Relaxed structures: LaCu2Zn2

One point defect at a time was put into LaCu2Zn2: Zn vacancy; Zn-on-La antisite; Cu interstitial. The perfect cell has 25 atoms. Its lattice was held, and the atoms relaxed.

LaCu2Zn2 (I4/mmm), relaxed in PBEsol:
{"group": "I4/mmm", "cell": {"a": 4.064, "c": 10.642}, "sites": [["Cu", "4e", 0, 0, 0.3854], ["La", "2a", 0, 0, 0], ["Zn", "4d", 0, 0.5, 0.25]]}

LaCu2Zn2 (I4/mmm), relaxed in r2SCAN+D3(BJ):
{"group": "I4/mmm", "cell": {"a": 4.091, "c": 10.57}, "sites": [["Cu", "4e", 0, 0, 0.3837], ["La", "2a", 0, 0, 0], ["Zn", "4d", 0, 0.5, 0.25]]}

A neutral Zn vacancy in LaCu2Zn2 (I4/mmm), 25-atom cell, relaxed in r2SCAN:
{"group": "I-4", "cell": {"a": 9.193, "c": 10.714}, "sites": [["Cu", "4f", 0, 0.5, 0.1314], ["Cu", "8g", 0.09, 0.1877, 0.8449], ["Cu", "8g", 0.0959, 0.2134, 0.6137], ["La", "2d", 0, 0.5, 0.75], ["La", "8g", 0.097, 0.2013, 0.2729], ["Zn", "2a", 0, 0, 0], ["Zn", "8g", 0.0887, 0.7199, 0.0038], ["Zn", "8g", 0.1245, 0.6837, 0.4994]]}

A neutral Zn vacancy in LaCu2Zn2 (I4/mmm), 25-atom cell, relaxed in PBEsol:
{"group": "I-4", "cell": {"a": 9.088, "c": 10.642}, "sites": [["Cu", "4f", 0, 0.5, 0.1332], ["Cu", "8g", 0.0906, 0.1877, 0.844], ["Cu", "8g", 0.0944, 0.2078, 0.6132], ["La", "2d", 0, 0.5, 0.75], ["La", "8g", 0.0982, 0.2016, 0.2717], ["Zn", "2a", 0, 0, 0], ["Zn", "8g", 0.0902, 0.7184, 0.0029], ["Zn", "8g", 0.1226, 0.6835, 0.5002]]}

A neutral Zn vacancy in LaCu2Zn2 (I4/mmm), 25-atom cell, relaxed in r2SCAN+D3(BJ):
{"group": "I-4", "cell": {"a": 9.148, "c": 10.57}, "sites": [["Cu", "4f", 0, 0.5, 0.1306], ["Cu", "8g", 0.0897, 0.1868, 0.843], ["Cu", "8g", 0.0932, 0.2111, 0.6102], ["La", "2d", 0, 0.5, 0.75], ["La", "8g", 0.0966, 0.2016, 0.2738], ["Zn", "2a", 0, 0, 0], ["Zn", "8g", 0.0887, 0.7206, 0.0031], ["Zn", "8g", 0.1267, 0.6829, 0.4993]]}

A neutral Zn-on-La antisite in LaCu2Zn2 (I4/mmm), 25-atom cell, relaxed in r2SCAN:
{"group": "I4/m", "cell": {"a": 9.193, "c": 10.714}, "sites": [["Cu", "4e", 0, 0, 0.3844], ["Cu", "16i", 0.0908, 0.7208, 0.1132], ["La", "8h", 0.0978, 0.6954, 0.5], ["Zn", "2a", 0, 0, 0], ["Zn", "4d", 0, 0.5, 0.25], ["Zn", "16i", 0.1043, 0.2051, 0.2595]]}

A neutral Zn-on-La antisite in LaCu2Zn2 (I4/mmm), 25-atom cell, relaxed in PBEsol:
{"group": "I4/m", "cell": {"a": 9.088, "c": 10.642}, "sites": [["Cu", "4e", 0, 0, 0.386], ["Cu", "16i", 0.0911, 0.72, 0.1125], ["La", "8h", 0.0982, 0.6955, 0.5], ["Zn", "2a", 0, 0, 0], ["Zn", "4d", 0, 0.5, 0.25], ["Zn", "16i", 0.1038, 0.2047, 0.2598]]}

A neutral Zn-on-La antisite in LaCu2Zn2 (I4/mmm), 25-atom cell, relaxed in r2SCAN+D3(BJ):
{"group": "I4/m", "cell": {"a": 9.148, "c": 10.57}, "sites": [["Cu", "4e", 0, 0, 0.3842], ["Cu", "16i", 0.091, 0.7208, 0.1136], ["La", "8h", 0.0978, 0.6949, 0.5], ["Zn", "2a", 0, 0, 0], ["Zn", "4d", 0, 0.5, 0.25], ["Zn", "16i", 0.1041, 0.2049, 0.2597]]}

A neutral Cu interstitial in LaCu2Zn2 (I4/mmm), 25-atom cell, relaxed in r2SCAN:
{"group": "I4", "cell": {"a": 9.193, "c": 10.714}, "sites": [["Cu", "2a", 0, 0, 0.2013], ["Cu", "2a", 0, 0, 0.4406], ["Cu", "2a", 0, 0, 0.9671], ["Cu", "8c", 0.0828, 0.7346, 0.4986], ["Cu", "8c", 0.0942, 0.6968, 0.725], ["La", "2a", 0, 0, 0.6864], ["La", "8c", 0.095, 0.7003, 0.0959], ["Zn", "4b", 0, 0.5, 0.3595], ["Zn", "8c", 0.1031, 0.2058, 0.3387], ["Zn", "8c", 0.1176, 0.2331, 0.8632]]}

A neutral Cu interstitial in LaCu2Zn2 (I4/mmm), 25-atom cell, relaxed in PBEsol:
{"group": "I4", "cell": {"a": 9.088, "c": 10.642}, "sites": [["Cu", "2a", 0, 0, 0.2003], ["Cu", "2a", 0, 0, 0.4408], ["Cu", "2a", 0, 0, 0.9679], ["Cu", "8c", 0.0826, 0.7356, 0.4989], ["Cu", "8c", 0.0923, 0.6967, 0.7234], ["La", "2a", 0, 0, 0.6863], ["La", "8c", 0.0954, 0.7001, 0.0962], ["Zn", "4b", 0, 0.5, 0.3614], ["Zn", "8c", 0.1031, 0.2067, 0.3374], ["Zn", "8c", 0.1172, 0.2308, 0.8646]]}

A neutral Cu interstitial in LaCu2Zn2 (I4/mmm), 25-atom cell, relaxed in r2SCAN+D3(BJ):
{"group": "I4", "cell": {"a": 9.148, "c": 10.57}, "sites": [["Cu", "2a", 0, 0, 0.2009], ["Cu", "2a", 0, 0, 0.4408], ["Cu", "2a", 0, 0, 0.9666], ["Cu", "8c", 0.0822, 0.7343, 0.4983], ["Cu", "8c", 0.0938, 0.6973, 0.7253], ["La", "2a", 0, 0, 0.687], ["La", "8c", 0.0949, 0.7, 0.0959], ["Zn", "4b", 0, 0.5, 0.3598], ["Zn", "8c", 0.1037, 0.2056, 0.3382], ["Zn", "8c", 0.1177, 0.2329, 0.8636]]}
